Relaxed structures: Mg2Ir4GaSb

One point defect at a time was put into Mg2Ir4GaSb: Mg-on-Sb antisite; Ir vacancy (14-fold site); Ir vacancy (8-fold site). The perfect cell has 32 atoms. Its lattice was held, and the atoms relaxed.

Mg2Ir4GaSb (R-3m), relaxed in PBE (VASP):
{"group": "R-3m", "cell": {"a": 4.428, "c": 21.699}, "sites": [["Ga", "3b", 0, 0, 0.5], ["Ir", "6c", 0, 0, 0.1259], ["Ir", "6c", 0, 0, 0.3764], ["Mg", "6c", 0, 0, 0.2472], ["Sb", "3a", 0, 0, 0]]}

A neutral Mg-on-Sb antisite in Mg2Ir4GaSb (R-3m), 32-atom cell, relaxed in PBE (VASP):
{"group": "R-3m", "cell": {"a": 8.856, "c": 21.699}, "sites": [["Ga", "3b", 0, 0, 0.5], ["Ga", "9d", 0, 0.5, 0.5], ["Ir", "6c", 0, 0, 0.1267], ["Ir", "6c", 0, 0, 0.3769], ["Ir", "18h", 0.0027, 0.5014, 0.1259], ["Ir", "18h", 0.0033, 0.5016, 0.3761], ["Mg", "3a", 0, 0, 0], ["Mg", "6c", 0, 0, 0.2469], ["Mg", "18h", 0.0067, 0.5033, 0.7514], ["Sb", "9e", 0, 0.5, 0]]}

A neutral Ir vacancy (14-fold site) in Mg2Ir4GaSb (R-3m), 32-atom cell, relaxed in PBE (VASP):
{"group": "R3m", "cell": {"a": 8.856, "c": 21.699}, "sites": [["Ga", "3a", 0, 0, 0.5028], ["Ga", "9b", 0.1676, 0.3351, "5/6"], ["Ir", "3a", 0, 0, 0.1241], ["Ir", "3a", 0, 0, 0.3727], ["Ir", "3a", 0, 0, 0.8754], ["Ir", "9b", 0.0007, 0.5003, 0.6231], ["Ir", "9b", 0.0044, 0.5022, 0.8738], ["Ir", "9b", 0.1667, 0.3334, 0.4601], ["Ir", "9b", 0.1677, 0.3355, 0.7109], ["Mg", "3a", 0, 0, 0.247], ["Mg", "3a", 0, 0, 0.7517], ["Mg", "9b", 0.0141, 0.507, 0.2489], ["Mg", "9b", 0.1689, 0.3378, 0.0855], ["Sb", "3a", 0, 0, 0.0001], ["Sb", "9b", 0.1741, 0.3482, 0.3318]]}

A neutral Ir vacancy (8-fold site) in Mg2Ir4GaSb (R-3m), 32-atom cell, relaxed in PBE (VASP):
{"group": "R3m", "cell": {"a": 8.856, "c": 21.699}, "sites": [["Ga", "3a", 0, 0, 0.5009], ["Ga", "9b", 0.168, 0.336, 0.8321], ["Ir", "3a", 0, 0, 0.3761], ["Ir", "3a", 0, 0, 0.6274], ["Ir", "3a", 0, 0, 0.8771], ["Ir", "9b", 0.0025, 0.5013, 0.3747], ["Ir", "9b", 0.0038, 0.5019, 0.1258], ["Ir", "9b", 0.1686, 0.3372, 0.9562], ["Ir", "9b", 0.1699, 0.3399, 0.2084], ["Mg", "3a", 0, 0, 0.2318], ["Mg", "3a", 0, 0, 0.7551], ["Mg", "9b", 0.0202, 0.5101, 0.7555], ["Mg", "9b", 0.1668, 0.3336, 0.5809], ["Sb", "3a", 0, 0, 0.0048], ["Sb", "9b", 0.0017, 0.5008, 0]]}
